Crystal record: K2Hg2AsSb (P-6m2)

The starting structure is that of KHgSb (P6_3/mmc), with half of the Sb replaced by As in one ordered arrangement.

How was it computed?
PBEsol: plane-wave DFT (VASP), gave the structure
MACE-MPA-0+D3(BJ): machine-learned potential, relaxed for itself

Computing times, on virtual CPUs of a shared server
Method | k-points | One run
PBEsol (VASP) | 6×6×3 | 63 s on 1 CPU
r2SCAN (VASP) | 6×6×3 | 3 min on 1 CPU
MACE-MPA-0+D3(BJ) | n/a | under 1 s on 1 CPU
One run is the wall time to compute the 6-atom cell from scratch, at fixed geometry with those k-points, plus any analysis of its bands, orbitals and charges, which differs between methods.

Where are the atoms?
The crystal is hexagonal, P-6m2 (No. 187), with a = 4.684 Å, c = 10.057 Å. Its sites are K 2g (0, 0, 0.2380); As 1c (1/3, 2/3, 0); Sb 1f (2/3, 1/3, 1/2); Hg 1d (1/3, 2/3, 1/2), 1e (2/3, 1/3, 0).

What does the calculation predict?
Property | Method and value
Formation energy (eV/atom) | PBEsol gives −0.347, MACE-MPA-0+D3(BJ) gives −0.335
Volume per atom (Å³) | PBEsol gives 31.84, MACE-MPA-0+D3(BJ) gives 31.06
Bulk modulus (GPa) | MACE-MPA-0+D3(BJ) gives 27
Highest TO phonon at Γ (cm⁻¹) | PBEsol gives 167, MACE-MPA-0+D3(BJ) gives 165

It has no band gap in PBEsol. Local-orbital PBE in the program CP2K disagrees on the volume per atom, giving 34.48 Å³.

What is known of its stability?
At 0 K, PBEsol finds a vibration that is very soft or unstable.